Computed properties of Ta2S5 (C2/m)

The starting structure is that of Nb2O5 (C2/m), with Nb replaced by Ta and O replaced by S.

Method
Structure relaxed by PBEsol in the program GPAW. Also run on that structure: the hybrid r2SCANh (VASP). Relaxed separately: the machine-learned potential PET-OMAD-S.

Computing times, on virtual CPUs of a shared server
Method | k-points | One run
PBEsol (GPAW) | 5×5×5 | 2 min on 2 CPUs
MS2 (GPAW) | 5×5×5 | 5.7 min on 2 CPUs
r2SCANh (VASP) | 3×3×3 | not given
PET-OMAD-S | n/a | under 1 s on 1 CPU
One run is the wall time to compute the 7-atom cell from scratch, at fixed geometry with those k-points, plus any analysis of its bands, orbitals and charges, which differs between methods.

A machine-learned potential finds that this structure, once disturbed, distorts and gains at least 26 meV per atom. The r2SCANh k-mesh misses a band edge, which was reached by a step of 0.43 eV along the PBEsol bands. The formation energy's elemental references include the S8 molecule.

Structure
{"space_group": "C2/m (No. 12)", "abc_angstrom": [15.145, 4.659, 4.958], "angles": [90, 91.36, 90], "sites": [["S", "4i", 0.1528, 0, 0.5316], ["S", "2a", 0, 0, 0], ["S", "4i", 0.3171, 0, 0.0221], ["Ta", "4i", 0.1517, 0, 0.092]]}

Ta has 6 S at 2.18 to 2.78 Å.

Stability
At 0 K, PET-OMAD-S finds it unstable, with imaginary vibration at the zone centre (down to 59i cm⁻¹).

Properties
Property | Method and value
Band gap (eV) | PBEsol gives 0.00, r2SCANh gives 0.50
Formation energy (eV/atom) | PBEsol gives −0.671, PET-OMAD-S gives −0.705
Volume per atom (Å³) | PBEsol gives 24.98, PET-OMAD-S gives 23.87
Bulk modulus (GPa) | PET-OMAD-S gives 73

It has no band gap in PBEsol. Local-orbital rev-vdW-DF2 in the program CP2K has no result, as it relaxes the crystal to another structure.